Relaxed structures: ZrC

Hydrostatic pressure was applied to ZrC. The atoms and the lattice relaxed at each pressure.

ZrC (Fm-3m), at 1.5 GPa, relaxed in PBEsol (VASP):
{"group": "Fm-3m", "cell": {"a": 4.662}, "sites": [["C", "4b", 0, 0, 0.5], ["Zr", "4a", 0, 0, 0]]}

ZrC (Fm-3m), at 1.5 GPa, relaxed in r2SCAN (VASP):
{"group": "Fm-3m", "cell": {"a": 4.703}, "sites": [["C", "4b", 0, 0, 0.5], ["Zr", "4a", 0, 0, 0]]}

ZrC (Fm-3m), at 1.5 GPa, relaxed in LDA (SIESTA):
{"group": "Fm-3m", "cell": {"a": 4.64}, "sites": [["C", "4b", 0, 0, 0.5], ["Zr", "4a", 0, 0, 0]]}

ZrC (Fm-3m), at 3 GPa, relaxed in PBEsol (VASP):
{"group": "Fm-3m", "cell": {"a": 4.652}, "sites": [["C", "4b", 0, 0, 0.5], ["Zr", "4a", 0, 0, 0]]}

ZrC (Fm-3m), at 3 GPa, relaxed in r2SCAN (VASP):
{"group": "Fm-3m", "cell": {"a": 4.693}, "sites": [["C", "4b", 0, 0, 0.5], ["Zr", "4a", 0, 0, 0]]}

ZrC (Fm-3m), at 3 GPa, relaxed in LDA (SIESTA):
{"group": "Fm-3m", "cell": {"a": 4.631}, "sites": [["C", "4b", 0, 0, 0.5], ["Zr", "4a", 0, 0, 0]]}

ZrC (Fm-3m), at 6 GPa, relaxed in PBEsol (VASP):
{"group": "Fm-3m", "cell": {"a": 4.634}, "sites": [["C", "4b", 0, 0, 0.5], ["Zr", "4a", 0, 0, 0]]}

ZrC (Fm-3m), at 6 GPa, relaxed in PBE (Quantum ESPRESSO):
{"group": "Fm-3m", "cell": {"a": 4.667}, "sites": [["C", "4b", 0, 0, 0.5], ["Zr", "4a", 0, 0, 0]]}

ZrC (Fm-3m), at 6 GPa, relaxed in r2SCAN (VASP):
{"group": "Fm-3m", "cell": {"a": 4.674}, "sites": [["C", "4b", 0, 0, 0.5], ["Zr", "4a", 0, 0, 0]]}

ZrC (Fm-3m), at 6 GPa, relaxed in LDA (SIESTA):
{"group": "Fm-3m", "cell": {"a": 4.614}, "sites": [["C", "4b", 0, 0, 0.5], ["Zr", "4a", 0, 0, 0]]}
